Relaxed structures: Ge2SiN4

Biaxial strain was applied to Ge2SiN4 in the (001) plane. Positive strain is tensile. Indices refer to the conventional cell of the ordered crystal (Fd-3m). The atoms and the rest of the lattice relaxed, so that the only stress is the imposed one.

Ge2SiN4 (Fd-3m), relaxed in PBEsol (VASP):
{"group": "Fd-3m", "origin": 2, "cell": {"a": 8.073}, "sites": [["Ge", "16c", 0, 0, 0], ["N", "32e", 0.0036, 0.0036, 0.2464], ["Si", "8b", 0.125, 0.125, 0.625]]}

Ge2SiN4 (Fd-3m), relaxed in LDA (CP2K):
{"group": "Fd-3m", "origin": 2, "cell": {"a": 7.996}, "sites": [["Ge", "16d", 0, 0, 0.5], ["N", "32e", 0.0041, 0.0041, 0.7459], ["Si", "8a", 0.125, 0.125, 0.125]]}

Ge2SiN4 (Fd-3m), -0.75% biaxial strain in the (001) plane, relaxed in PBEsol (VASP):
{"group": "I4_1/amd", "origin": 2, "cell": {"a": 5.665, "c": 8.12}, "sites": [["Ge", "8c", 0, 0, 0], ["N", "16h", 0, 0.0066, 0.7542], ["Si", "4b", 0, 0.25, 0.375]]}

Ge2SiN4 (Fd-3m), -0.75% biaxial strain in the (001) plane, relaxed in LDA (CP2K):
{"group": "I4_1/amd", "origin": 2, "cell": {"a": 5.612, "c": 8.041}, "sites": [["Ge", "8c", 0, 0, 0], ["N", "16h", 0, 0.0076, 0.7546], ["Si", "4b", 0, 0.25, 0.375]]}

Ge2SiN4 (Fd-3m), -1.5% biaxial strain in the (001) plane, relaxed in PBEsol (VASP):
{"group": "I4_1/amd", "origin": 2, "cell": {"a": 5.623, "c": 8.167}, "sites": [["Ge", "8c", 0, 0, 0], ["N", "16h", 0, 0.0058, 0.7548], ["Si", "4b", 0, 0.25, 0.375]]}

Ge2SiN4 (Fd-3m), -1.5% biaxial strain in the (001) plane, relaxed in LDA (CP2K):
{"group": "I4_1/amd", "origin": 2, "cell": {"a": 5.569, "c": 8.086}, "sites": [["Ge", "8c", 0, 0, 0], ["N", "16h", 0, 0.0069, 0.7551], ["Si", "4b", 0, 0.25, 0.375]]}

Ge2SiN4 (Fd-3m), -2.25% biaxial strain in the (001) plane, relaxed in PBEsol (VASP):
{"group": "I4_1/amd", "origin": 2, "cell": {"a": 5.58, "c": 8.216}, "sites": [["Ge", "8c", 0, 0, 0], ["N", "16h", 0, 0.0049, 0.7553], ["Si", "4b", 0, 0.25, 0.375]]}

Ge2SiN4 (Fd-3m), -2.25% biaxial strain in the (001) plane, relaxed in LDA (CP2K):
{"group": "I4_1/amd", "origin": 2, "cell": {"a": 5.527, "c": 8.132}, "sites": [["Ge", "8c", 0, 0, 0], ["N", "16h", 0, 0.0061, 0.7556], ["Si", "4b", 0, 0.25, 0.375]]}

Ge2SiN4 (Fd-3m), -2.25% biaxial strain in the (001) plane, other dimensions held, relaxed in PBEsol (VASP):
{"group": "I4_1/amd", "origin": 2, "cell": {"a": 5.58, "c": 8.073}, "sites": [["Ge", "8c", 0, 0, 0], ["N", "16h", 0, 0.0055, 0.7547], ["Si", "4b", 0, 0.25, 0.375]]}

Ge2SiN4 (Fd-3m), -2.25% biaxial strain in the (001) plane, other dimensions held, relaxed in LDA (CP2K):
{"group": "I4_1/amd", "origin": 2, "cell": {"a": 5.527, "c": 7.996}, "sites": [["Ge", "8c", 0, 0, 0], ["N", "16h", 0, 0.0066, 0.755], ["Si", "4b", 0, 0.25, 0.375]]}
